Crystal record: Bi2Au2Sn (P3m1)

Bi2Au2Sn was derived from In2Au2Sn (P3m1; itself made from Au3In2 by substitution) by replacing In by Ga, then replacing Ga by Bi.

VASP relaxed the cell in r2SCAN, with PBE PAW potentials (Sn_d, Au, Bi_d), a 450 eV cutoff, Gaussian smearing of 0.1 eV. A copy was also relaxed with PBEsol (VASP) and the machine-learned potential MACE-MPA-0.

Computing times, on virtual CPUs of a shared AMD EPYC server
Method | k-points | One run
r2SCAN (VASP) | 10×10×6 | not given
r2SCAN (GPAW) | 10×10×6 | 4.4 min on 6 CPUs
PBEsol (VASP) | 10×10×6 | not given
OFR2 (VASP) | 10×10×6 | not given
LAK (VASP) | 10×10×6 | not given
MACE-MPA-0 | n/a | under 1 s on 1 CPU
One run is the wall time to compute the 5-atom cell from scratch, at fixed geometry with those k-points, plus any analysis of its bands, orbitals and charges, which differs between methods.

A machine-learned potential finds that this structure, once disturbed, distorts and gains at least 10 meV per atom. The density of states is a broadened average over interpolated bands, and can be 20% or more from the value at the Fermi level itself.

The crystal is trigonal (P3m1). Its primitive cell in extended XYZ format, in Å:
5
Lattice="4.324 0 0 -2.162 3.7447 0 0 0 8.2208" pbc="T T T"
Bi 0 0 2.923
Bi 2.162 1.248 4.988
Sn 0 0 7.08
Au 2.162 1.248 1.364
Au 0 2.496 0.085

Property | Method and value
Formation energy (eV/atom) | r2SCAN gives 0.057, PBEsol gives 0.009, MACE-MPA-0 gives −0.008
Volume per atom (Å³) | r2SCAN gives 26.62, PBEsol gives 25.84, MACE-MPA-0 gives 27.48
Density of states at E_F (states/eV per atom) | r2SCAN gives 0.52, PBEsol gives 0.48

It has no band gap in r2SCAN.

At 0 K, MACE-MPA-0 finds almost no stiffness against one strain. In r2SCAN it is unstable against its elements.